Crystal record: Ga2AlNAs2 (P3m1)

Ga2AlNAs2 was built from Ga2AlPAs2 (P3m1; itself made from GaAs by substitution) by replacing P by N.

Method
PBE: plane-wave DFT (Quantum ESPRESSO), gave the structure

Computing times, on virtual CPUs of a shared server
Method | k-points | One run
PBE (Quantum ESPRESSO) | 10×10×4 | 86 s on 4 CPUs
SCAN (GPAW) | 10×10×4 | not given
HSE06 (VASP) | 6×6×2 | not given
One run is the wall time to compute the 6-atom cell from scratch, at fixed geometry with those k-points, plus any analysis of its bands, orbitals and charges, which differs between methods.

The density of states is a broadened average over interpolated bands, and can be 20% or more from the value at the Fermi level itself.

Structure
data_Ga2AlNAs2
_symmetry_space_group_name_H-M 'P3m1'
_symmetry_Int_Tables_number 156
_cell_length_a 3.805
_cell_length_b 3.805
_cell_length_c 9.298
_cell_angle_alpha 90
_cell_angle_beta 90
_cell_angle_gamma 120
loop_
_atom_site_label
_atom_site_fract_x
_atom_site_fract_y
_atom_site_fract_z
Al1 0.3333 0.6667 0.2933
N1 0.3333 0.6667 0.0906
Ga1 0 0 0.0339
Ga2 0.6667 0.3333 0.6639
As1 0 0 0.7676
As2 0.6667 0.3333 0.4008

Properties
Property | PBE
Formation energy (eV/atom) | −0.209
Volume per atom (Å³) | 19.43
Density of states at E_F (states/eV per atom) | 0.10

It has no band gap in PBE.